Relaxed structures: AlNbO4

In AlNbO4, every Al atom was replaced by Y or In. Each began in the structure of AlNbO4, and the atoms and the lattice relaxed within its symmetry.

AlNbO4 (Cmmm), relaxed in r2SCAN+D3(BJ) (our DFT code):
{"group": "Cmmm", "cell": {"a": 6.365, "b": 6.475, "c": 2.982}, "sites": [["Al", "2c", 0, 0.5, 0.5], ["Nb", "2a", 0, 0, 0], ["O", "4g", 0.1918, 0.5, 0], ["O", "4j", 0, 0.2021, 0.5]]}

YNbO4 (Cmmm), unstable to distortion according to a learned potential, relaxed in HSE06 (our DFT code):
{"group": "Cmmm", "cell": {"a": 6.881, "b": 7.118, "c": 3.219}, "sites": [["Nb", "2a", 0, 0, 0], ["O", "4g", 0.2198, 0.5, 0], ["O", "4j", 0, 0.1769, 0.5], ["Y", "2c", 0, 0.5, 0.5]]}

YNbO4 (Cmmm), unstable to distortion according to a learned potential, relaxed in LDA (VASP):
{"group": "Cmmm", "cell": {"a": 6.847, "b": 7.019, "c": 3.196}, "sites": [["Nb", "2a", 0, 0, 0], ["O", "4g", 0.2186, 0.5, 0], ["O", "4j", 0, 0.1788, 0.5], ["Y", "2c", 0, 0.5, 0.5]]}

YNbO4 (Cmmm), unstable to distortion according to a learned potential, relaxed in r2SCAN+D3(BJ) (our DFT code):
{"group": "Cmmm", "cell": {"a": 6.893, "b": 7.098, "c": 3.227}, "sites": [["Nb", "2a", 0, 0, 0], ["O", "4g", 0.2193, 0.5, 0], ["O", "4j", 0, 0.1782, 0.5], ["Y", "2c", 0, 0.5, 0.5]]}

InNbO4 (Cmmm), unstable to distortion according to a learned potential, relaxed in HSE06 (our DFT code):
{"group": "Cmmm", "cell": {"a": 6.731, "b": 6.98, "c": 3.135}, "sites": [["In", "2c", 0, 0.5, 0.5], ["Nb", "2a", 0, 0, 0], ["O", "4g", 0.211, 0.5, 0], ["O", "4j", 0, 0.1804, 0.5]]}

InNbO4 (Cmmm), unstable to distortion according to a learned potential, relaxed in r2SCAN+D3(BJ) (our DFT code):
{"group": "Cmmm", "cell": {"a": 6.739, "b": 6.946, "c": 3.145}, "sites": [["In", "2c", 0, 0.5, 0.5], ["Nb", "2a", 0, 0, 0], ["O", "4g", 0.2106, 0.5, 0], ["O", "4j", 0, 0.1822, 0.5]]}
